In2AlGa3Se8 (F222)

In2AlGa3Se8 was modelled from InGa2Se4 (P-42m) by replacing 25% of the Ga by Al in an ordered pattern.

PBEsol: plane-wave DFT (VASP), gave the structure

Computing times, on virtual CPUs of a shared Intel Xeon server
Method | k-points | One run
PBEsol (VASP) | 5×5×5 | not given
r2SCAN (GPAW) | 5×5×5 | 18 min on 8 CPUs
SCAN+rVV10 (VASP) | 5×5×5 | not given
One run is the wall time to compute the 14-atom cell from scratch, at fixed geometry with those k-points, plus any analysis of its bands, orbitals and charges, which differs between methods.

The cell's proportions changed by 28% as it relaxed. A machine-learned potential finds that this structure, once disturbed, distorts and gains at least 14 meV per atom. The density of states is a broadened average over interpolated bands, and can be 20% or more from the value at the Fermi level itself.

Orthorhombic, F222 (No. 22), with a = 9.515 Å, b = 12.171 Å, c = 12.672 Å
Al 4b (0, 0, 1/2)
Ga 4a (0, 0, 0), 8h (1/4, 1/4, 0.0005)
Se 16k (0.105, 0.1313, 0.6192), 16k (0.104, 0.1326, 0.1203)
In 8i (1/4, 0.0005, 1/4)

Property | PBEsol
Formation energy (eV/atom) | −0.486
Volume per atom (Å³) | 26.20
Density of states within 0.4 eV of E_F (states/eV per atom) | 0.27

It has no band gap in PBEsol, and the states at the Fermi level are mainly Se p and In s. The machine-learned potential PET-MAD-S 1.6 has no result, as it relaxes the crystal to another structure.